Ti3Ru3Ni2Al2 (Amm2)

The starting structure is that of TiRu (Pm-3m), with 2/5 of the Ru replaced by Ni and 2/5 of the Ti replaced by Al in one ordered arrangement.

Method
We optimised the atoms and lattice with plane-wave r2SCAN in our DFT code, keeping the symmetry. We then ran the hybrid HSE06 (our DFT code) on the result. For comparison we relaxed it with PBEsol (our DFT code).

Computing times, on virtual CPUs of a shared AMD EPYC server
Method | k-points | One run
r2SCAN (our DFT code) | 10×7×7 | 2.4 min on 1 CPU
r2SCAN (VASP) | 10×7×7 | not given
PBEsol (our DFT code) | 10×7×7 | 87 s on 1 CPU
r2SCAN+rVV10 (our DFT code) | 10×7×7 | 94 s on 1 CPU
HSE06 (our DFT code) | 10×7×7 | 2.8 min on 12 CPUs
HSEsol (our DFT code) | 10×7×7 | 3.2 min on 12 CPUs
One run is the wall time to compute the 10-atom cell from scratch, at fixed geometry with those k-points, plus any analysis of its bands, orbitals and charges, which differs between methods.

The properties listed below are for a state with no moment on Ni. HSE06 tends to make a metal's bands too wide and its moments too large, so a GGA is often nearer to measurement. The density of states is a broadened average over interpolated bands, and can be 20% or more from the value at the Fermi level itself.

Structure
Orthorhombic, Amm2 (No. 38), with a = 3.103 Å, b = 4.161 Å, c = 20.906 Å
Al 2a (0, 0, 0.4003), 2a (0, 0, 0.6010)
Ti 2a (0, 0, 0.9996), 2a (0, 0, 0.8017), 2a (0, 0, 0.1966)
Ni 2b (1/2, 0, 0.8997), 2b (1/2, 0, 0.7018)
Ru 2b (1/2, 0, 0.4984), 2b (1/2, 0, 0.2996), 2b (1/2, 0, 0.1013)

Properties
Formation energy (eV/atom): r2SCAN gives −0.721, PBEsol gives −0.663
Volume per atom (Å³): r2SCAN gives 13.50, PBEsol gives 13.31
Bulk modulus (GPa): PBEsol gives 207
Density of states at E_F (states/eV per atom): r2SCAN gives 0.59, HSE06 gives 0.37, PBEsol gives 0.67
Shear modulus (GPa): PBEsol gives 93
Debye temperature from elasticity (K): PBEsol gives 489

It has no band gap in r2SCAN, and the states at the Fermi level are mainly Ti d and Ni d. It has none in HSE06 or HSEsol either.

Stability
At 0 K, PBEsol finds no imaginary vibration at the zone centre.